Relaxed structures: BaSrIn4O8

Hydrostatic pressure was applied to BaSrIn4O8. The atoms and the lattice relaxed at each pressure.

BaSrIn4O8 (Pm), relaxed in r2SCAN (VASP):
{"group": "Pm", "cell": {"a": 6.351, "b": 4.327, "c": 7.964, "beta": 101.25}, "sites": [["Ba", "1a", 0.7681, 0, 0.5708], ["In", "1a", 0.1562, 0, 0.1151], ["In", "1a", 0.6549, 0, 0.1353], ["In", "1b", 0.345, 0.5, 0.8653], ["In", "1b", 0.8438, 0.5, 0.8848], ["O", "1a", 0.3626, 0, 0.9302], ["O", "1a", 0.4371, 0, 0.3178], ["O", "1a", 0.8538, 0, 0.9283], ["O", "1a", 0.9658, 0, 0.3122], ["O", "1b", 0.042, 0.5, 0.6865], ["O", "1b", 0.1452, 0.5, 0.0751], ["O", "1b", 0.5535, 0.5, 0.681], ["O", "1b", 0.6389, 0.5, 0.0716], ["Sr", "1b", 0.233, 0.5, 0.4259]]}

BaSrIn4O8 (Pm), at 4 GPa, relaxed in r2SCAN (VASP):
{"group": "Pm", "cell": {"a": 6.29, "b": 4.276, "c": 7.875, "beta": 101.3}, "sites": [["Ba", "1a", 0.7684, 0, 0.5705], ["In", "1a", 0.157, 0, 0.1155], ["In", "1a", 0.6556, 0, 0.1377], ["In", "1b", 0.3445, 0.5, 0.8635], ["In", "1b", 0.8428, 0.5, 0.884], ["O", "1a", 0.3628, 0, 0.9274], ["O", "1a", 0.4371, 0, 0.32], ["O", "1a", 0.8528, 0, 0.9277], ["O", "1a", 0.9681, 0, 0.3146], ["O", "1b", 0.0406, 0.5, 0.6839], ["O", "1b", 0.1459, 0.5, 0.0759], ["O", "1b", 0.5529, 0.5, 0.6786], ["O", "1b", 0.6392, 0.5, 0.0747], ["Sr", "1b", 0.2322, 0.5, 0.4261]]}

BaSrIn4O8 (Pm), at 4 GPa, relaxed in PBEsol (VASP):
{"group": "Pm", "cell": {"a": 6.261, "b": 4.274, "c": 7.82, "beta": 101.3}, "sites": [["Ba", "1a", 0.7684, 0, 0.5712], ["In", "1a", 0.1572, 0, 0.1159], ["In", "1a", 0.6558, 0, 0.1389], ["In", "1b", 0.3444, 0.5, 0.8623], ["In", "1b", 0.8426, 0.5, 0.8834], ["O", "1a", 0.3632, 0, 0.9265], ["O", "1a", 0.4372, 0, 0.3231], ["O", "1a", 0.8522, 0, 0.927], ["O", "1a", 0.9691, 0, 0.3175], ["O", "1b", 0.0393, 0.5, 0.681], ["O", "1b", 0.1464, 0.5, 0.0764], ["O", "1b", 0.5531, 0.5, 0.6754], ["O", "1b", 0.6388, 0.5, 0.0754], ["Sr", "1b", 0.2322, 0.5, 0.4259]]}

BaSrIn4O8 (Pm), at 8 GPa, relaxed in r2SCAN (VASP):
{"group": "Pm", "cell": {"a": 6.235, "b": 4.234, "c": 7.795, "beta": 101.32}, "sites": [["Ba", "1a", 0.7687, 0, 0.5704], ["In", "1a", 0.1578, 0, 0.1156], ["In", "1a", 0.6561, 0, 0.1397], ["In", "1b", 0.3441, 0.5, 0.8619], ["In", "1b", 0.8419, 0.5, 0.8834], ["O", "1a", 0.3631, 0, 0.9248], ["O", "1a", 0.4369, 0, 0.322], ["O", "1a", 0.8519, 0, 0.9273], ["O", "1a", 0.97, 0, 0.3167], ["O", "1b", 0.0394, 0.5, 0.6818], ["O", "1b", 0.1465, 0.5, 0.0764], ["O", "1b", 0.5526, 0.5, 0.6764], ["O", "1b", 0.6393, 0.5, 0.0775], ["Sr", "1b", 0.2316, 0.5, 0.4261]]}

BaSrIn4O8 (Pm), at 8 GPa, relaxed in PBEsol (VASP):
{"group": "Pm", "cell": {"a": 6.204, "b": 4.231, "c": 7.739, "beta": 101.32}, "sites": [["Ba", "1a", 0.7689, 0, 0.5713], ["In", "1a", 0.1581, 0, 0.1159], ["In", "1a", 0.6565, 0, 0.1412], ["In", "1b", 0.3439, 0.5, 0.8606], ["In", "1b", 0.8416, 0.5, 0.8829], ["O", "1a", 0.3637, 0, 0.9238], ["O", "1a", 0.4371, 0, 0.3251], ["O", "1a", 0.8512, 0, 0.9267], ["O", "1a", 0.9713, 0, 0.3195], ["O", "1b", 0.0379, 0.5, 0.6789], ["O", "1b", 0.147, 0.5, 0.0769], ["O", "1b", 0.5527, 0.5, 0.6732], ["O", "1b", 0.6388, 0.5, 0.0783], ["Sr", "1b", 0.2315, 0.5, 0.4256]]}

BaSrIn4O8 (Pm), at 12 GPa, relaxed in r2SCAN (VASP):
{"group": "Pm", "cell": {"a": 6.185, "b": 4.2, "c": 7.722, "beta": 101.32}, "sites": [["Ba", "1a", 0.769, 0, 0.5705], ["In", "1a", 0.1584, 0, 0.1156], ["In", "1a", 0.6566, 0, 0.1417], ["In", "1b", 0.3438, 0.5, 0.8605], ["In", "1b", 0.8411, 0.5, 0.883], ["O", "1a", 0.3635, 0, 0.9225], ["O", "1a", 0.4366, 0, 0.3238], ["O", "1a", 0.8511, 0, 0.9271], ["O", "1a", 0.9716, 0, 0.3184], ["O", "1b", 0.0383, 0.5, 0.6801], ["O", "1b", 0.147, 0.5, 0.0768], ["O", "1b", 0.5524, 0.5, 0.6744], ["O", "1b", 0.6393, 0.5, 0.08], ["Sr", "1b", 0.2312, 0.5, 0.4258]]}

BaSrIn4O8 (Pm), at 12 GPa, relaxed in PBEsol (VASP):
{"group": "Pm", "cell": {"a": 6.152, "b": 4.196, "c": 7.667, "beta": 101.32}, "sites": [["Ba", "1a", 0.7692, 0, 0.5714], ["In", "1a", 0.1589, 0, 0.1158], ["In", "1a", 0.657, 0, 0.1432], ["In", "1b", 0.3435, 0.5, 0.859], ["In", "1b", 0.8406, 0.5, 0.8825], ["O", "1a", 0.3643, 0, 0.9213], ["O", "1a", 0.4367, 0, 0.327], ["O", "1a", 0.8503, 0, 0.9266], ["O", "1a", 0.9731, 0, 0.3213], ["O", "1b", 0.0367, 0.5, 0.6772], ["O", "1b", 0.1476, 0.5, 0.0773], ["O", "1b", 0.5525, 0.5, 0.6711], ["O", "1b", 0.6386, 0.5, 0.0811], ["Sr", "1b", 0.2309, 0.5, 0.4253]]}
